Relaxed structures: Ti2IrPtSi4

The amount of Hf in strained Ti2IrPtSi4 was varied, by putting it in place of one Ti atom (site 1 of 2) in cells of 32 and 16 atoms. In each cell the atoms and the lattice normal to the strained plane relaxed.

Ti2IrPtSi4 (Pm), under +1.5% of biaxial strain in the (100) plane (on the ordered crystal's own axes), relaxed in LDA (VASP):
{"group": "Pm", "cell": {"a": 4.983, "b": 3.988, "c": 5.664, "beta": 91.77}, "sites": [["Ir", "1a", 0.6369, 0, 0.3497], ["Pt", "1b", 0.1492, 0.5, 0.1437], ["Si", "1a", 0.1372, 0, 0.4207], ["Si", "1a", 0.3614, 0, 0.9625], ["Si", "1b", 0.6543, 0.5, 0.0835], ["Si", "1b", 0.8466, 0.5, 0.5367], ["Ti", "1a", 0.8589, 0, 0.8399], ["Ti", "1b", 0.3554, 0.5, 0.6633]]}

Ti2IrPtSi4 (Pm), under +1.5% of biaxial strain in the (100) plane (on the ordered crystal's own axes), relaxed in LAK (VASP):
{"group": "Pm", "cell": {"a": 5.099, "b": 3.988, "c": 5.664, "beta": 90.95}, "sites": [["Ir", "1a", 0.6381, 0, 0.3506], ["Pt", "1b", 0.139, 0.5, 0.1428], ["Si", "1a", 0.1411, 0, 0.4194], ["Si", "1a", 0.3624, 0, 0.9761], ["Si", "1b", 0.6478, 0.5, 0.0852], ["Si", "1b", 0.8528, 0.5, 0.5245], ["Ti", "1a", 0.8592, 0, 0.8348], ["Ti", "1b", 0.3596, 0.5, 0.6665]]}

Ti2IrPtSi4 (Pm), under +1.5% of biaxial strain in the (100) plane (on the ordered crystal's own axes), relaxed in PBE (CP2K):
{"group": "Pm", "cell": {"a": 5.111, "b": 3.988, "c": 5.664, "beta": 91.8}, "sites": [["Ir", "1a", 0.6393, 0, 0.3507], ["Pt", "1b", 0.1495, 0.5, 0.1428], ["Si", "1a", 0.1366, 0, 0.4174], ["Si", "1a", 0.3625, 0, 0.9635], ["Si", "1b", 0.6552, 0.5, 0.0865], ["Si", "1b", 0.8456, 0.5, 0.5368], ["Ti", "1a", 0.8574, 0, 0.8419], ["Ti", "1b", 0.3538, 0.5, 0.6605]]}

Hf substituting for Ti (site 1 of 2) in Ti2IrPtSi4 (Pm), under +1.5% of biaxial strain in the (100) plane (on the ordered crystal's own axes), 12.5% Hf, relaxed in LDA (VASP):
32
Lattice="-7.9767 0 0 -3.9883 -5.5319 -5.0308 3.9883 -5.7954 5.0102" pbc="T T T"
Pt -5.982 -4.766 -4.27
Pt -9.971 -4.75 -4.304
Ti -9.971 -7.47 -3.257
Ti -5.982 -7.487 -3.239
Si -7.981 -5.781 -3.209
Si -3.984 -5.781 -3.209
Si -1.994 -5.134 -1.761
Ir -7.965 -3.635 -1.791
Ir -4 -3.635 -1.791
Si -5.982 -5.144 -1.746
Si -5.982 -8.297 -0.815
Si -1.994 -8.239 -0.804
Si -5.982 -2.562 -0.78
Ti -7.962 -6.556 -0.723
Ti -4.002 -6.556 -0.723
Si -1.994 -2.654 -0.691
Ti -8.017 -0.882 -0.713
Ti -3.948 -0.882 -0.713
Si -3.952 -9.023 0.647
Si -0.036 -9.023 0.647
Pt -5.982 -4.865 0.728
Pt -1.994 -4.878 0.708
Si -4.008 -3.289 0.695
Si 0.02 -3.289 0.695
Hf -5.982 -7.649 1.796
Ti -1.994 -7.627 1.755
Si -3.96 -5.877 1.801
Si -0.029 -5.877 1.801
Ir -3.992 -3.759 3.181
Ir 0.004 -3.759 3.181
Si -1.994 -5.288 3.273
Si 1.994 -5.232 3.279

Hf substituting for Ti (site 1 of 2) in Ti2IrPtSi4 (Pm), under +1.5% of biaxial strain in the (100) plane (on the ordered crystal's own axes), 12.5% Hf, relaxed in LAK (VASP):
32
Lattice="-7.9767 0 0 -3.9883 -5.5559 -5.176 3.9883 -5.7713 5.0999" pbc="T T T"
Pt -5.982 -4.782 -4.433
Ti -9.971 -7.472 -3.349
Ti -5.982 -7.486 -3.336
Si -7.98 -5.724 -3.303
Si -3.985 -5.724 -3.303
Si -5.982 -5.147 -1.84
Si -1.994 -5.131 -1.843
Ir -7.968 -3.641 -1.842
Ir -3.997 -3.641 -1.842
Si -5.982 -8.361 -0.847
Si -1.994 -8.322 -0.837
Ti -7.971 -6.587 -0.766
Ti -3.994 -6.587 -0.766
Si -5.982 -2.63 -0.783
Si -1.994 -2.706 -0.704
Ti -8.014 -0.904 -0.738
Ti -3.951 -0.904 -0.738
Pt -5.982 -10.546 0.642
Si -3.957 -9.026 0.619
Si -0.031 -9.026 0.619
Pt -5.982 -4.868 0.673
Pt -1.994 -4.881 0.668
Si -4.004 -3.293 0.707
Si 0.016 -3.293 0.707
Hf -5.982 -7.631 1.812
Ti -1.994 -7.605 1.772
Si -3.963 -5.8 1.821
Si -0.025 -5.8 1.821
Ir -3.989 -3.738 3.239
Ir 0.001 -3.738 3.239
Si -1.994 -5.261 3.309
Si 1.994 -5.206 3.303

Hf substituting for Ti (site 1 of 2) in Ti2IrPtSi4 (Pm), under +1.5% of biaxial strain in the (100) plane (on the ordered crystal's own axes), 12.5% Hf, relaxed in PBE (CP2K):
32
Lattice="-7.9767 0 0 -3.9883 -5.5163 -5.1471 3.9883 -5.811 5.1607" pbc="T T T"
Pt -5.982 -4.766 -4.355
Pt -9.971 -4.746 -4.388
Ti -9.971 -7.478 -3.333
Ti -5.982 -7.495 -3.313
Si -7.982 -5.768 -3.267
Si -3.983 -5.768 -3.267
Si -5.982 -5.116 -1.764
Si -1.994 -5.111 -1.779
Ir -7.967 -3.623 -1.808
Ir -3.998 -3.623 -1.808
Si -5.982 -8.28 -0.821
Si -1.994 -8.231 -0.816
Si -5.982 -2.558 -0.802
Ti -7.964 -6.535 -0.73
Ti -4.001 -6.535 -0.73
Si -1.994 -2.64 -0.709
Ti -8.01 -0.864 -0.738
Ti -3.955 -0.864 -0.738
Si -3.952 -9.045 0.664
Si -0.036 -9.045 0.664
Si -4.007 -3.315 0.712
Si 0.019 -3.315 0.712
Pt -5.982 -4.878 0.78
Pt -1.994 -4.881 0.75
Ti -1.994 -7.654 1.808
Hf -5.982 -7.677 1.859
Si -3.957 -5.882 1.876
Si -0.032 -5.882 1.876
Ir -3.991 -3.765 3.287
Ir 0.003 -3.765 3.287
Si -1.994 -5.279 3.392
Si 1.994 -5.232 3.396

Hf substituting for Ti (site 1 of 2) in Ti2IrPtSi4 (Pm), under +1.5% of biaxial strain in the (100) plane (on the ordered crystal's own axes), 25% Hf, relaxed in LDA (VASP):
16
Lattice="3.9883 0.126 -5.0617 3.9883 -0.126 5.0617 -3.9883 -5.6636 -0.0169" pbc="T T T"
Hf 1.994 -1.846 -3.257
Si 4.022 -0.077 -3.227
Si -1.994 -5.105 -1.772
Si 1.994 -5.139 -1.759
Ir 0.009 -3.63 -1.823
Si 1.994 -2.613 -0.722
Ti 0.009 -0.882 -0.722
Ti 3.979 -0.882 -0.722
Pt -1.994 -4.882 0.709
Pt 1.994 -4.892 0.733
Si 0.021 -3.354 0.664
Si 3.968 -3.354 0.664
Ti 1.994 -1.963 1.788
Si 3.955 -0.203 1.835
Ir -0.009 -3.756 3.238
Si 1.994 -2.73 4.239

Hf substituting for Ti (site 1 of 2) in Ti2IrPtSi4 (Pm), under +1.5% of biaxial strain in the (100) plane (on the ordered crystal's own axes), 25% Hf, relaxed in LAK (VASP):
16
Lattice="3.9883 0.1089 -5.1875 3.9883 -0.1089 5.1875 -3.9883 -5.6635 -0.0369" pbc="T T T"
Hf 1.994 -1.854 -3.339
Si 4.024 -0.027 -3.292
Si -1.994 -5.107 -1.853
Ir 0.01 -3.632 -1.87
Si 1.994 -5.133 -1.833
Si 1.994 -2.669 -0.742
Ti 0.003 -0.892 -0.735
Ti 3.985 -0.892 -0.735
Pt -1.994 -4.885 0.68
Pt 1.994 -4.89 0.727
Si 0.018 -3.364 0.652
Si 3.97 -3.364 0.652
Ti 1.994 -1.952 1.825
Si 3.953 -0.136 1.895
Ir -0.01 -3.741 3.317
Si 1.994 -2.771 4.354

Hf substituting for Ti (site 1 of 2) in Ti2IrPtSi4 (Pm), under +1.5% of biaxial strain in the (100) plane (on the ordered crystal's own axes), 25% Hf, relaxed in PBE (CP2K):
16
Lattice="3.9883 0.1424 -5.1978 3.9883 -0.1424 5.1978 -3.9883 -5.6636 0.0008" pbc="T T T"
Hf 1.994 -1.855 -3.345
Si 4.026 -0.062 -3.302
Si -1.994 -5.088 -1.794
Si 1.994 -5.117 -1.77
Ir 0.01 -3.62 -1.844
Si 1.994 -2.601 -0.745
Ti 0.007 -0.864 -0.748
Ti 3.982 -0.864 -0.748
Pt -1.994 -4.893 0.748
Si 0.022 -3.376 0.669
Si 3.967 -3.376 0.669
Pt 1.994 -4.904 0.787
Ti 1.994 -1.988 1.828
Si 3.951 -0.204 1.896
Ir -0.01 -3.762 3.353
Si 1.994 -2.733 4.352
